Relaxed structures: Bi3S3O2

In Bi3S3O2, every Bi atom was replaced by P or As. Each began in the structure of Bi3S3O2, and the atoms and the lattice relaxed within its symmetry.

P3S3O2 (I4/mmm), unstable to distortion according to a learned potential, relaxed in r2SCAN+D3(BJ):
{"group": "I4/mmm", "cell": {"a": 3.428, "c": 38.409}, "sites": [["O", "8g", 0, 0.5, 0.0875], ["P", "4e", 0, 0, 0.0593], ["P", "4e", 0, 0, 0.2035], ["P", "4e", 0, 0, 0.3844], ["S", "4e", 0, 0, 0.1491], ["S", "4e", 0, 0, 0.288], ["S", "4e", 0, 0, 0.4737]]}

P3S3O2 (I4/mmm), unstable to distortion according to a learned potential, relaxed in rVV10:
{"group": "I4/mmm", "cell": {"a": 3.512, "c": 39.552}, "sites": [["O", "8g", 0, 0.5, 0.0872], ["P", "4e", 0, 0, 0.0595], ["P", "4e", 0, 0, 0.2029], ["P", "4e", 0, 0, 0.3854], ["S", "4e", 0, 0, 0.1495], ["S", "4e", 0, 0, 0.2875], ["S", "4e", 0, 0, 0.4741]]}

P3S3O2 (I4/mmm), unstable to distortion according to a learned potential, relaxed in HSE06+D3(BJ):
{"group": "I4/mmm", "cell": {"a": 3.378, "c": 38.013}, "sites": [["O", "8g", 0, 0.5, 0.0871], ["P", "4e", 0, 0, 0.0592], ["P", "4e", 0, 0, 0.2032], ["P", "4e", 0, 0, 0.3846], ["S", "4e", 0, 0, 0.1485], ["S", "4e", 0, 0, 0.2884], ["S", "4e", 0, 0, 0.4736]]}

As3S3O2 (I4/mmm), unstable to distortion according to a learned potential, relaxed in rVV10:
{"group": "I4/mmm", "cell": {"a": 3.66, "c": 40.676}, "sites": [["As", "4e", 0, 0, 0.0585], ["As", "4e", 0, 0, 0.2046], ["As", "4e", 0, 0, 0.3847], ["O", "8g", 0, 0.5, 0.0868], ["S", "4e", 0, 0, 0.1489], ["S", "4e", 0, 0, 0.286], ["S", "4e", 0, 0, 0.4746]]}

As3S3O2 (I4/mmm), unstable to distortion according to a learned potential, relaxed in HSE06+D3(BJ):
{"group": "I4/mmm", "cell": {"a": 3.533, "c": 39.11}, "sites": [["As", "4e", 0, 0, 0.0583], ["As", "4e", 0, 0, 0.2051], ["As", "4e", 0, 0, 0.3839], ["O", "8g", 0, 0.5, 0.0872], ["S", "4e", 0, 0, 0.1487], ["S", "4e", 0, 0, 0.2867], ["S", "4e", 0, 0, 0.4741]]}
